Relaxed structures: TaMnIrAl

A uniaxial stress strained TaMnIrAl along [111]. Positive strain is tensile. The atoms and the rest of the lattice relaxed, so that the only stress is the imposed one.

TaMnIrAl (F-43m), relaxed in HSE06 (our DFT code):
{"group": "F-43m", "cell": {"a": 6.072}, "sites": [["Al", "4b", 0, 0, 0.5], ["Ir", "4d", 0.25, 0.25, 0.75], ["Mn", "4c", 0.25, 0.25, 0.25], ["Ta", "4a", 0, 0, 0]]}

TaMnIrAl (F-43m), relaxed in PBEsol (GPAW):
{"group": "F-43m", "cell": {"a": 6.061}, "sites": [["Al", "4b", 0, 0, 0.5], ["Ir", "4c", 0.25, 0.25, 0.25], ["Mn", "4d", 0.25, 0.25, 0.75], ["Ta", "4a", 0, 0, 0]]}

TaMnIrAl (F-43m), relaxed in optPBE-vdW (VASP):
{"group": "F-43m", "cell": {"a": 6.13}, "sites": [["Al", "4b", 0, 0, 0.5], ["Ir", "4c", 0.25, 0.25, 0.25], ["Mn", "4d", 0.25, 0.25, 0.75], ["Ta", "4a", 0, 0, 0]]}

TaMnIrAl (F-43m), relaxed in LAK (VASP):
{"group": "F-43m", "cell": {"a": 6.131}, "sites": [["Al", "4b", 0, 0, 0.5], ["Ir", "4c", 0.25, 0.25, 0.25], ["Mn", "4d", 0.25, 0.25, 0.75], ["Ta", "4a", 0, 0, 0]]}

TaMnIrAl (F-43m), relaxed in r2SCAN50 (VASP):
{"group": "F-43m", "cell": {"a": 6.046}, "sites": [["Al", "4b", 0, 0, 0.5], ["Ir", "4d", 0.25, 0.25, 0.75], ["Mn", "4c", 0.25, 0.25, 0.25], ["Ta", "4a", 0, 0, 0]]}

TaMnIrAl (F-43m), relaxed in BLYP (SIESTA):
{"group": "F-43m", "cell": {"a": 6.196}, "sites": [["Al", "4b", 0, 0, 0.5], ["Ir", "4c", 0.25, 0.25, 0.25], ["Mn", "4d", 0.25, 0.25, 0.75], ["Ta", "4a", 0, 0, 0]]}

TaMnIrAl (F-43m), -0.75% uniaxial strain along [111], relaxed in HSE06 (our DFT code):
{"group": "R3m", "cell": {"a": 4.3, "c": 10.437}, "sites": [["Al", "3a", 0, 0, 0.4998], ["Ir", "3a", 0, 0, 0.7498], ["Mn", "3a", 0, 0, 0.2502], ["Ta", "3a", 0, 0, 0.0003]]}

TaMnIrAl (F-43m), -0.75% uniaxial strain along [111], relaxed in PBEsol (GPAW):
{"group": "R3m", "cell": {"a": 4.295, "c": 10.419}, "sites": [["Al", "3a", 0, 0, 0.5003], ["Ir", "3a", 0, 0, 0.2502], ["Mn", "3a", 0, 0, 0.75], ["Ta", "3a", 0, 0, 0.9995]]}

TaMnIrAl (F-43m), -0.75% uniaxial strain along [111], relaxed in r2SCAN (our DFT code):
{"group": "R3m", "cell": {"a": 4.306, "c": 10.449}, "sites": [["Al", "3a", 0, 0, 0.5002], ["Ir", "3a", 0, 0, 0.2502], ["Mn", "3a", 0, 0, 0.7499], ["Ta", "3a", 0, 0, 0.9996]]}

TaMnIrAl (F-43m), -0.75% uniaxial strain along [111], relaxed in optPBE-vdW (VASP):
{"group": "R3m", "cell": {"a": 4.343, "c": 10.537}, "sites": [["Al", "3a", 0, 0, 0.5003], ["Ir", "3a", 0, 0, 0.2503], ["Mn", "3a", 0, 0, 0.7499], ["Ta", "3a", 0, 0, 0.9995]]}

TaMnIrAl (F-43m), -0.75% uniaxial strain along [111], relaxed in LDA (our DFT code):
{"group": "R3m", "cell": {"a": 4.258, "c": 10.329}, "sites": [["Al", "3a", 0, 0, 0.4997], ["Ir", "3a", 0, 0, 0.7498], ["Mn", "3a", 0, 0, 0.25], ["Ta", "3a", 0, 0, 0.0006]]}

TaMnIrAl (F-43m), -0.75% uniaxial strain along [111], relaxed in LAK (VASP):
{"group": "R3m", "cell": {"a": 4.343, "c": 10.54}, "sites": [["Al", "3a", 0, 0, 0.4998], ["Ir", "3a", 0, 0, 0.7497], ["Mn", "3a", 0, 0, 0.2502], ["Ta", "3a", 0, 0, 0.0003]]}

TaMnIrAl (F-43m), -0.75% uniaxial strain along [111], relaxed in r2SCAN50 (VASP):
{"group": "R3m", "cell": {"a": 4.282, "c": 10.394}, "sites": [["Al", "3a", 0, 0, 0.5001], ["Ir", "3a", 0, 0, 0.2502], ["Mn", "3a", 0, 0, 0.7498], ["Ta", "3a", 0, 0, 0.9999]]}

TaMnIrAl (F-43m), +0.75% uniaxial strain along [111], relaxed in HSE06 (our DFT code):
{"group": "R3m", "cell": {"a": 4.286, "c": 10.595}, "sites": [["Al", "3a", 0, 0, 0.4998], ["Ir", "3a", 0, 0, 0.2498], ["Mn", "3a", 0, 0, 0.7501], ["Ta", "3a", 0, 0, 0.0003]]}

TaMnIrAl (F-43m), +0.75% uniaxial strain along [111], relaxed in PBEsol (GPAW):
{"group": "R3m", "cell": {"a": 4.277, "c": 10.577}, "sites": [["Al", "3a", 0, 0, 0.4997], ["Ir", "3a", 0, 0, 0.2498], ["Mn", "3a", 0, 0, 0.75], ["Ta", "3a", 0, 0, 0.0005]]}

TaMnIrAl (F-43m), +0.75% uniaxial strain along [111], relaxed in r2SCAN (our DFT code):
{"group": "R3m", "cell": {"a": 4.29, "c": 10.607}, "sites": [["Al", "3a", 0, 0, 0.5002], ["Ir", "3a", 0, 0, 0.7502], ["Mn", "3a", 0, 0, 0.2499], ["Ta", "3a", 0, 0, 0.9996]]}

TaMnIrAl (F-43m), +0.75% uniaxial strain along [111], relaxed in optPBE-vdW (VASP):
{"group": "R3m", "cell": {"a": 4.325, "c": 10.696}, "sites": [["Al", "3a", 0, 0, 0.5003], ["Ir", "3a", 0, 0, 0.7503], ["Mn", "3a", 0, 0, 0.25], ["Ta", "3a", 0, 0, 0.9995]]}

TaMnIrAl (F-43m), +0.75% uniaxial strain along [111], relaxed in LDA (our DFT code):
{"group": "R3m", "cell": {"a": 4.24, "c": 10.485}, "sites": [["Al", "3a", 0, 0, 0.4997], ["Ir", "3a", 0, 0, 0.2498], ["Mn", "3a", 0, 0, 0.75], ["Ta", "3a", 0, 0, 0.0006]]}

TaMnIrAl (F-43m), +0.75% uniaxial strain along [111], relaxed in LAK (VASP):
{"group": "R3m", "cell": {"a": 4.328, "c": 10.699}, "sites": [["Al", "3a", 0, 0, 0.4998], ["Ir", "3a", 0, 0, 0.2498], ["Mn", "3a", 0, 0, 0.7501], ["Ta", "3a", 0, 0, 0.0003]]}

TaMnIrAl (F-43m), +0.75% uniaxial strain along [111], relaxed in r2SCAN50 (VASP):
{"group": "R3m", "cell": {"a": 4.269, "c": 10.551}, "sites": [["Al", "3a", 0, 0, 0.4999], ["Ir", "3a", 0, 0, 0.2498], ["Mn", "3a", 0, 0, 0.7502], ["Ta", "3a", 0, 0, 0.0001]]}

TaMnIrAl (F-43m), +1.5% uniaxial strain along [111], relaxed in HSE06 (our DFT code):
{"group": "R3m", "cell": {"a": 4.279, "c": 10.674}, "sites": [["Al", "3a", 0, 0, 0.5004], ["Ir", "3a", 0, 0, 0.7504], ["Mn", "3a", 0, 0, 0.2498], ["Ta", "3a", 0, 0, 0.9994]]}

TaMnIrAl (F-43m), +1.5% uniaxial strain along [111], relaxed in PBEsol (GPAW):
{"group": "R3m", "cell": {"a": 4.268, "c": 10.655}, "sites": [["Al", "3a", 0, 0, 0.4995], ["Ir", "3a", 0, 0, 0.2495], ["Mn", "3a", 0, 0, 0.75], ["Ta", "3a", 0, 0, 0.001]]}

TaMnIrAl (F-43m), +1.5% uniaxial strain along [111], relaxed in r2SCAN (our DFT code):
{"group": "R3m", "cell": {"a": 4.282, "c": 10.686}, "sites": [["Al", "3a", 0, 0, 0.5005], ["Ir", "3a", 0, 0, 0.7504], ["Mn", "3a", 0, 0, 0.2499], ["Ta", "3a", 0, 0, 0.9992]]}

TaMnIrAl (F-43m), +1.5% uniaxial strain along [111], relaxed in optPBE-vdW (VASP):
{"group": "R3m", "cell": {"a": 4.317, "c": 10.776}, "sites": [["Al", "3a", 0, 0, 0.5005], ["Ir", "3a", 0, 0, 0.7505], ["Mn", "3a", 0, 0, 0.2499], ["Ta", "3a", 0, 0, 0.999]]}

TaMnIrAl (F-43m), +1.5% uniaxial strain along [111], relaxed in LDA (our DFT code):
{"group": "R3m", "cell": {"a": 4.231, "c": 10.563}, "sites": [["Al", "3a", 0, 0, 0.4994], ["Ir", "3a", 0, 0, 0.2495], ["Mn", "3a", 0, 0, 0.75], ["Ta", "3a", 0, 0, 0.0011]]}

TaMnIrAl (F-43m), +1.5% uniaxial strain along [111], relaxed in LAK (VASP):
{"group": "R3m", "cell": {"a": 4.32, "c": 10.779}, "sites": [["Al", "3a", 0, 0, 0.5003], ["Ir", "3a", 0, 0, 0.7505], ["Mn", "3a", 0, 0, 0.2498], ["Ta", "3a", 0, 0, 0.9994]]}

TaMnIrAl (F-43m), +1.5% uniaxial strain along [111], relaxed in r2SCAN50 (VASP):
{"group": "R3m", "cell": {"a": 4.263, "c": 10.629}, "sites": [["Al", "3a", 0, 0, 0.4998], ["Ir", "3a", 0, 0, 0.2496], ["Mn", "3a", 0, 0, 0.7504], ["Ta", "3a", 0, 0, 0.0002]]}

TaMnIrAl (F-43m), +1.5% uniaxial strain along [111], relaxed in BLYP (SIESTA):
{"group": "R3m", "cell": {"a": 4.363, "c": 10.893}, "sites": [["Al", "3a", 0, 0, 0.4995], ["Ir", "3a", 0, 0, 0.2494], ["Mn", "3a", 0, 0, 0.75], ["Ta", "3a", 0, 0, 0.0011]]}

TaMnIrAl (F-43m), +1.5% uniaxial strain along [111], other dimensions held, relaxed in HSE06 (our DFT code):
{"group": "R3m", "cell": {"a": 4.293, "c": 10.674}, "sites": [["Al", "3a", 0, 0, 0.5003], ["Ir", "3a", 0, 0, 0.7504], ["Mn", "3a", 0, 0, 0.2498], ["Ta", "3a", 0, 0, 0.9995]]}

TaMnIrAl (F-43m), +1.5% uniaxial strain along [111], other dimensions held, relaxed in PBEsol (GPAW):
{"group": "R3m", "cell": {"a": 4.286, "c": 10.655}, "sites": [["Al", "3a", 0, 0, 0.4996], ["Ir", "3a", 0, 0, 0.2496], ["Mn", "3a", 0, 0, 0.75], ["Ta", "3a", 0, 0, 0.0008]]}

TaMnIrAl (F-43m), +1.5% uniaxial strain along [111], other dimensions held, relaxed in r2SCAN (our DFT code):
{"group": "R3m", "cell": {"a": 4.298, "c": 10.686}, "sites": [["Al", "3a", 0, 0, 0.4996], ["Ir", "3a", 0, 0, 0.2496], ["Mn", "3a", 0, 0, 0.7501], ["Ta", "3a", 0, 0, 0.0006]]}

TaMnIrAl (F-43m), +1.5% uniaxial strain along [111], other dimensions held, relaxed in optPBE-vdW (VASP):
{"group": "R3m", "cell": {"a": 4.334, "c": 10.776}, "sites": [["Al", "3a", 0, 0, 0.5004], ["Ir", "3a", 0, 0, 0.7504], ["Mn", "3a", 0, 0, 0.2499], ["Ta", "3a", 0, 0, 0.9992]]}

TaMnIrAl (F-43m), +1.5% uniaxial strain along [111], other dimensions held, relaxed in LDA (our DFT code):
{"group": "R3m", "cell": {"a": 4.249, "c": 10.563}, "sites": [["Al", "3a", 0, 0, 0.4995], ["Ir", "3a", 0, 0, 0.2496], ["Mn", "3a", 0, 0, 0.75], ["Ta", "3a", 0, 0, 0.0009]]}

TaMnIrAl (F-43m), +1.5% uniaxial strain along [111], other dimensions held, relaxed in LAK (VASP):
{"group": "R3m", "cell": {"a": 4.335, "c": 10.779}, "sites": [["Al", "3a", 0, 0, 0.4997], ["Ir", "3a", 0, 0, 0.2496], ["Mn", "3a", 0, 0, 0.7502], ["Ta", "3a", 0, 0, 0.0005]]}

TaMnIrAl (F-43m), +1.5% uniaxial strain along [111], other dimensions held, relaxed in r2SCAN50 (VASP):
{"group": "R3m", "cell": {"a": 4.275, "c": 10.629}, "sites": [["Al", "3a", 0, 0, 0.5001], ["Ir", "3a", 0, 0, 0.7503], ["Mn", "3a", 0, 0, 0.2497], ["Ta", "3a", 0, 0, 0.9999]]}
